Relaxed structures: ZnGa2Se4

A uniaxial stress strained ZnGa2Se4 along [110]. Positive strain is tensile. The atoms and the rest of the lattice relaxed, so that the only stress is the imposed one.

ZnGa2Se4 (Fd-3m), relaxed in N12 (VASP):
{"group": "Fd-3m", "origin": 2, "cell": {"a": 10.636}, "sites": [["Ga", "16c", 0, 0, 0], ["Se", "32e", 0.0088, 0.0088, 0.2412], ["Zn", "8b", 0.125, 0.125, 0.625]]}

ZnGa2Se4 (Fd-3m), -1.5% uniaxial strain along [110], relaxed in HSE06 (VASP):
{"group": "Imma", "cell": {"a": 7.458, "b": 7.545, "c": 10.849}, "sites": [["Ga", "4a", 0, 0, 0], ["Ga", "4c", 0.25, 0.25, 0.25], ["Se", "8h", 0, 0.0164, 0.2398], ["Se", "8i", 0.234, 0.25, 0.0098], ["Zn", "4e", 0, 0.25, 0.6259]]}

ZnGa2Se4 (Fd-3m), -1.5% uniaxial strain along [110], relaxed in PBEsol (VASP):
{"group": "Imma", "cell": {"a": 7.421, "b": 7.509, "c": 10.795}, "sites": [["Ga", "4a", 0, 0, 0], ["Ga", "4c", 0.25, 0.25, 0.25], ["Se", "8h", 0, 0.0148, 0.2402], ["Se", "8i", 0.2355, 0.25, 0.0095], ["Zn", "4e", 0, 0.25, 0.626]]}

ZnGa2Se4 (Fd-3m), -1.5% uniaxial strain along [110], relaxed in r2SCAN (VASP):
{"group": "Imma", "cell": {"a": 7.452, "b": 7.539, "c": 10.84}, "sites": [["Ga", "4a", 0, 0, 0], ["Ga", "4c", 0.25, 0.25, 0.25], ["Se", "8h", 0, 0.0152, 0.2403], ["Se", "8i", 0.2354, 0.25, 0.0092], ["Zn", "4e", 0, 0.25, 0.6263]]}

ZnGa2Se4 (Fd-3m), -1.5% uniaxial strain along [110], relaxed in N12 (VASP):
{"group": "Imma", "cell": {"a": 7.408, "b": 7.5, "c": 10.769}, "sites": [["Ga", "4a", 0, 0, 0], ["Ga", "4c", 0.25, 0.25, 0.25], ["Se", "8h", 0, 0.0163, 0.2398], ["Se", "8i", 0.234, 0.25, 0.0099], ["Zn", "4e", 0, 0.25, 0.626]]}

ZnGa2Se4 (Fd-3m), -3% uniaxial strain along [110], relaxed in HSE06 (VASP):
{"group": "Imma", "cell": {"a": 7.345, "b": 7.522, "c": 10.984}, "sites": [["Ga", "4a", 0, 0, 0], ["Ga", "4c", 0.25, 0.25, 0.25], ["Se", "8h", 0, 0.0151, 0.2385], ["Se", "8i", 0.2359, 0.25, 0.0108], ["Zn", "4e", 0, 0.25, 0.6271]]}

ZnGa2Se4 (Fd-3m), -3% uniaxial strain along [110], relaxed in PBEsol (VASP):
{"group": "Imma", "cell": {"a": 7.308, "b": 7.489, "c": 10.925}, "sites": [["Ga", "4a", 0, 0, 0], ["Ga", "4c", 0.25, 0.25, 0.25], ["Se", "8h", 0, 0.0132, 0.2386], ["Se", "8i", 0.2376, 0.25, 0.0107], ["Zn", "4e", 0, 0.25, 0.6274]]}

ZnGa2Se4 (Fd-3m), -3% uniaxial strain along [110], relaxed in r2SCAN (VASP):
{"group": "Imma", "cell": {"a": 7.338, "b": 7.515, "c": 10.976}, "sites": [["Ga", "4a", 0, 0, 0], ["Ga", "4c", 0.25, 0.25, 0.25], ["Se", "8h", 0, 0.0137, 0.239], ["Se", "8i", 0.2373, 0.25, 0.0103], ["Zn", "4e", 0, 0.25, 0.6272]]}

ZnGa2Se4 (Fd-3m), -3% uniaxial strain along [110], relaxed in N12 (VASP):
{"group": "Imma", "cell": {"a": 7.295, "b": 7.479, "c": 10.9}, "sites": [["Ga", "4a", 0, 0, 0], ["Ga", "4c", 0.25, 0.25, 0.25], ["Se", "8h", 0, 0.0148, 0.2384], ["Se", "8i", 0.2359, 0.25, 0.011], ["Zn", "4e", 0, 0.25, 0.6271]]}

ZnGa2Se4 (Fd-3m), -4.5% uniaxial strain along [110], relaxed in HSE06 (VASP):
{"group": "Imma", "cell": {"a": 7.231, "b": 7.501, "c": 11.115}, "sites": [["Ga", "4a", 0, 0, 0], ["Ga", "4c", 0.25, 0.25, 0.25], ["Se", "8h", 0, 0.0137, 0.2371], ["Se", "8i", 0.238, 0.25, 0.0118], ["Zn", "4e", 0, 0.25, 0.6283]]}

ZnGa2Se4 (Fd-3m), -4.5% uniaxial strain along [110], relaxed in PBEsol (VASP):
{"group": "Imma", "cell": {"a": 7.195, "b": 7.468, "c": 11.059}, "sites": [["Ga", "4a", 0, 0, 0], ["Ga", "4c", 0.25, 0.25, 0.25], ["Se", "8h", 0, 0.0115, 0.237], ["Se", "8i", 0.2399, 0.25, 0.012], ["Zn", "4e", 0, 0.25, 0.6287]]}

ZnGa2Se4 (Fd-3m), -4.5% uniaxial strain along [110], relaxed in r2SCAN (VASP):
{"group": "Imma", "cell": {"a": 7.225, "b": 7.494, "c": 11.107}, "sites": [["Ga", "4a", 0, 0, 0], ["Ga", "4c", 0.25, 0.25, 0.25], ["Se", "8h", 0, 0.0123, 0.2375], ["Se", "8i", 0.2394, 0.25, 0.0113], ["Zn", "4e", 0, 0.25, 0.6285]]}

ZnGa2Se4 (Fd-3m), -4.5% uniaxial strain along [110], relaxed in N12 (VASP):
{"group": "Imma", "cell": {"a": 7.183, "b": 7.459, "c": 11.032}, "sites": [["Ga", "4a", 0, 0, 0], ["Ga", "4c", 0.25, 0.25, 0.25], ["Se", "8h", 0, 0.0132, 0.2368], ["Se", "8i", 0.2381, 0.25, 0.0121], ["Zn", "4e", 0, 0.25, 0.6285]]}

ZnGa2Se4 (Fd-3m), -4.5% uniaxial strain along [110], other dimensions held, relaxed in HSE06 (VASP):
{"group": "Imma", "cell": {"a": 7.231, "b": 7.572, "c": 10.708}, "sites": [["Ga", "4a", 0, 0, 0], ["Ga", "4d", 0.25, 0.25, 0.75], ["Se", "8h", 0, 0.0156, 0.7606], ["Se", "8i", 0.236, 0.25, 0.9905], ["Zn", "4e", 0, 0.25, 0.3704]]}

ZnGa2Se4 (Fd-3m), -4.5% uniaxial strain along [110], other dimensions held, relaxed in PBEsol (VASP):
{"group": "Imma", "cell": {"a": 7.195, "b": 7.534, "c": 10.654}, "sites": [["Ga", "4a", 0, 0, 0], ["Ga", "4d", 0.25, 0.25, 0.75], ["Se", "8h", 0, 0.0139, 0.7602], ["Se", "8i", 0.2373, 0.25, 0.9908], ["Zn", "4e", 0, 0.25, 0.3701]]}

ZnGa2Se4 (Fd-3m), -4.5% uniaxial strain along [110], other dimensions held, relaxed in r2SCAN (VASP):
{"group": "Imma", "cell": {"a": 7.225, "b": 7.565, "c": 10.699}, "sites": [["Ga", "4a", 0, 0, 0], ["Ga", "4d", 0.25, 0.25, 0.75], ["Se", "8h", 0, 0.0143, 0.76], ["Se", "8i", 0.2371, 0.25, 0.991], ["Zn", "4e", 0, 0.25, 0.3706]]}

ZnGa2Se4 (Fd-3m), -4.5% uniaxial strain along [110], other dimensions held, relaxed in N12 (VASP):
{"group": "Imma", "cell": {"a": 7.183, "b": 7.521, "c": 10.636}, "sites": [["Ga", "4a", 0, 0, 0], ["Ga", "4d", 0.25, 0.25, 0.75], ["Se", "8h", 0, 0.0153, 0.7608], ["Se", "8i", 0.236, 0.25, 0.9904], ["Zn", "4e", 0, 0.25, 0.3702]]}
